Computed properties of Ag4Mg5Tl (P4/mmm)

Ag4Mg5Tl was modelled from Ag4Zn5Al (P4/mmm) by replacing Zn by Mg, then replacing Al by Tl.

Method
PBEsol: plane-wave DFT (VASP), gave the structure
SCAN+rVV10: meta-GGA DFT (VASP), relaxed for itself

Computing times, on virtual CPUs of a shared AMD EPYC server
Method | k-points | One run
PBEsol (VASP) | 9×9×2 | 2.1 min on 1 CPU
r2SCAN (VASP) | 9×9×2 | 3.7 min on 2 CPUs
SCAN+rVV10 (VASP) | 9×9×2 | 2.8 min on 4 CPUs
HSE06 (VASP) | 10×10×2 | 16 min on 16 CPUs
One run is the wall time to compute the 10-atom cell from scratch, at fixed geometry with those k-points, plus any analysis of its bands, orbitals and charges, which differs between methods. HSE06 (VASP) takes its exact exchange from every second k-point along each axis.

SCAN+rVV10 is the meta-GGA SCAN with nonlocal correlation for dispersion forces. The density of states is a broadened average over interpolated bands, and can be 20% or more from the value at the Fermi level itself.

Properties
Property | PBEsol | SCAN+rVV10
Formation energy (eV/atom) | −0.212 | −0.248
Volume per atom (Å³) | 18.88 | 18.44
Density of states at E_F (states/eV per atom) | 0.29 | 0.27

It has no band gap in PBEsol. It has none in HSE06 either. The machine-learned potential PET-MAD-S 1.6 has no result, as it relaxes the parent to another structure.

Structure
The crystal is tetragonal (P4/mmm). Its primitive cell in extended XYZ format, in Å:
10
Lattice="3.2779 0 0 0 3.2779 0 0 0 17.5726" pbc="T T T"
Tl 0 0 8.786
Mg 1.639 1.639 0
Mg 1.639 1.639 3.284
Mg 1.639 1.639 14.289
Mg 1.639 1.639 6.577
Mg 1.639 1.639 10.996
Ag 0 0 1.649
Ag 0 0 15.924
Ag 0 0 4.933
Ag 0 0 12.64